Relaxed structures: La2AgSi2

One point defect at a time was put into La2AgSi2: Ag-on-Si antisite; B interstitial. The perfect cell has 30 atoms. Its lattice was held, and the atoms relaxed.

La2AgSi2 (P4/mbm), relaxed in r2SCAN:
{"group": "P4/mbm", "cell": {"a": 7.383, "c": 4.509}, "sites": [["Ag", "2b", 0, 0, 0.5], ["La", "4g", 0.1793, 0.6793, 0], ["Si", "4h", 0.1146, 0.3854, 0.5]]}

La2AgSi2 (P4/mbm), relaxed in PBEsol:
{"group": "P4/mbm", "cell": {"a": 7.186, "c": 4.508}, "sites": [["Ag", "2b", 0, 0, 0.5], ["La", "4g", 0.1773, 0.6773, 0], ["Si", "4h", 0.1186, 0.3814, 0.5]]}

A neutral Ag-on-Si antisite in La2AgSi2 (P4/mbm), 30-atom cell, relaxed in r2SCAN:
{"group": "Amm2", "cell": {"a": 13.527, "b": 10.44, "c": 10.44}, "sites": [["Ag", "2a", 0, 0, 0.8713], ["Ag", "4d", 0, 0.2407, 0.2413], ["Ag", "8f", 0.3326, 0.2478, 0.2515], ["La", "2b", 0.5, 0, 0.3196], ["La", "2b", 0.5, 0, 0.6804], ["La", "4c", 0.1665, 0, 0.322], ["La", "4c", 0.1747, 0, 0.6756], ["La", "4e", 0.5, 0.179, 0.9998], ["La", "8f", 0.1681, 0.1812, 0.0023], ["Si", "2a", 0, 0, 0.1235], ["Si", "4c", 0.3313, 0, 0.8868], ["Si", "4c", 0.3333, 0, 0.1151], ["Si", "4d", 0, 0.1153, 0.5073], ["Si", "8f", 0.3343, 0.1144, 0.4985]]}

A neutral Ag-on-Si antisite in La2AgSi2 (P4/mbm), 30-atom cell, relaxed in PBEsol:
{"group": "Amm2", "cell": {"a": 13.523, "b": 10.162, "c": 10.162}, "sites": [["Ag", "2a", 0, 0, 0.8677], ["Ag", "4d", 0, 0.2387, 0.2427], ["Ag", "8f", 0.3328, 0.2486, 0.2507], ["La", "2b", 0.5, 0, 0.322], ["La", "2b", 0.5, 0, 0.6787], ["La", "4c", 0.1675, 0, 0.3243], ["La", "4c", 0.1741, 0, 0.6747], ["La", "4e", 0.5, 0.1769, 0.0001], ["La", "8f", 0.1686, 0.1784, 0.0016], ["Si", "2a", 0, 0, 0.1264], ["Si", "4c", 0.3324, 0, 0.8827], ["Si", "4c", 0.3334, 0, 0.1192], ["Si", "4d", 0, 0.1204, 0.5055], ["Si", "8f", 0.3345, 0.1186, 0.4995]]}

A neutral B interstitial in La2AgSi2 (P4/mbm), 30-atom cell, relaxed in r2SCAN:
31
Lattice="7.3825 0 0 0 7.3825 0 0 0 13.5274" pbc="T T T"
La 2.547 1.462 0.01
La 1.204 5.177 0.047
Ag 0.563 0.451 2.255
Si 4.851 0.508 2.255
Si 0.946 3.02 2.255
Ag 3.568 3.918 2.255
Si 6.297 4.443 2.255
B 6.322 6.446 2.255
Si 2.854 6.568 2.255
La 2.547 1.462 4.499
La 6.152 2.284 4.516
La 1.204 5.177 4.462
La 4.936 5.962 4.61
Si 0.888 2.864 6.738
Si 4.562 0.845 6.777
Ag 3.691 3.678 6.804
Si 6.554 4.506 6.771
Si 2.802 6.604 6.765
Ag 0.054 0.051 6.853
La 2.39 1.354 9.018
La 6.085 2.379 9.018
La 1.347 5.019 9.018
La 5.041 6.072 9.018
Ag 0.054 0.051 11.183
Ag 3.691 3.678 11.233
Si 4.562 0.845 11.259
Si 0.888 2.864 11.298
Si 6.554 4.506 11.265
Si 2.802 6.604 11.271
La 4.936 5.962 13.427
La 6.152 2.284 13.52

A neutral B interstitial in La2AgSi2 (P4/mbm), 30-atom cell, relaxed in PBEsol:
31
Lattice="7.1856 0 0 0 7.1856 0 0 0 13.5226" pbc="T T T"
La 2.485 1.406 0.003
La 1.156 5.037 0.045
Ag 0.53 0.445 2.254
Si 4.7 0.575 2.254
Si 0.959 2.938 2.254
Ag 3.506 3.753 2.254
Si 6.106 4.293 2.254
B 6.119 6.276 2.254
Si 2.77 6.352 2.254
La 2.485 1.406 4.504
La 6.005 2.232 4.531
La 1.156 5.037 4.462
La 4.802 5.824 4.594
Si 0.899 2.772 6.741
Ag 0.036 0.035 6.809
Si 4.473 0.851 6.78
Ag 3.596 3.597 6.791
Si 6.351 4.42 6.774
Si 2.712 6.388 6.764
La 2.343 1.302 9.015
La 5.946 2.33 9.015
La 1.294 4.876 9.015
La 4.888 5.924 9.015
Ag 0.036 0.035 11.221
Ag 3.596 3.597 11.239
Si 4.473 0.851 11.25
Si 0.899 2.772 11.289
Si 6.351 4.42 11.256
Si 2.712 6.388 11.266
La 4.802 5.824 13.436
La 6.005 2.232 13.499
